Co2BiSbO6 (R-3)

This crystal was modelled from Zn2BiSbO6 (R3) by replacing Zn by Co.

r2SCAN: meta-GGA DFT (VASP), gave the structure
PBEsol: plane-wave DFT (VASP), relaxed for itself
PET-OMat-S: machine-learned potential, relaxed for itself
WC: plane-wave DFT with the Wu-Cohen GGA (GPAW), at the r2SCAN geometry

Computing times, on virtual CPUs of a shared Intel Xeon server
Method | k-points | One run
r2SCAN (VASP) | 8×8×8 | not given
PBEsol (VASP) | 8×8×8 | not given
WC (GPAW) | 8×8×8 | 5.7 min on 8 CPUs
TASK (VASP) | 8×8×8 | not given
HSE06 (VASP) | 4×4×4 | not given
PET-OMat-S | n/a | under 1 s on 1 CPU
One run is the wall time to compute the 10-atom cell from scratch, at fixed geometry with those k-points, plus any analysis of its bands, orbitals and charges, which differs between methods.

r2SCAN often misses the gap of magnetic compounds like this one. Optical values are for the mean permittivity over polarisations, from direct transitions, broadened by 0.1 eV or more, and lack excitons, local fields and phonons. They have a k-mesh of their own (12×12×12), which can leave them a few per cent off. In tests on transparent crystals, the index at 589 nm was typically 11% too high in PBEsol and 6% too high in r2SCAN. Where d or f shells are partly filled, semilocal DFT can put their empty levels several eV too low, or make an insulator a metal, and the spectrum is then far off. In tests on known crystals, the index and extinction at 193 nm were typically 0.1 off, and at times 0.6. Bulk Co2BiSbO6 was computed with parallel spins. At its relaxed geometry under PBEsol, the lower of two antiparallel starts ends within 15 meV per magnetic atom, so the true order is left open.

The crystal is trigonal (R-3). Its primitive cell in extended XYZ format, in Å:
10
Lattice="2.6401 1.5243 5.4285 -2.6401 1.5243 5.4285 0 -3.0486 5.4285" pbc="T T T"
O -1.683 0.075 6.94
O 0.906 1.42 6.94
O 0.777 -1.495 6.94
O -0.906 -1.42 9.091
O -0.777 1.495 9.091
O 1.683 -0.075 9.091
Co 0 0 13.191
Co 0 0 2.84
Sb 0 0 8.015
Bi 0 0 16.158

At 0 K, PET-OMat-S finds no imaginary vibration in a supercell of 80 atoms.

Property | r2SCAN | PBEsol | PET-OMat-S | WC
Formation energy (eV/atom) | −1.290 | −1.098 | n/a | n/a
Spin moment per atom (μB) | 0.60 | 0.60 | n/a | 0.60
Volume per atom (Å³) | 13.11 | 13.03 | 13.60 | n/a
Reflectance at 589 nm (%) | 18.2 | 21.0 | n/a | n/a
Refractive index at 589 nm | 2.45 | 2.49 | n/a | n/a
Extinction coefficient at 193 nm | 1.40 | 1.43 | n/a | n/a

It has no band gap in r2SCAN, and the states at the Fermi level are mainly Co d.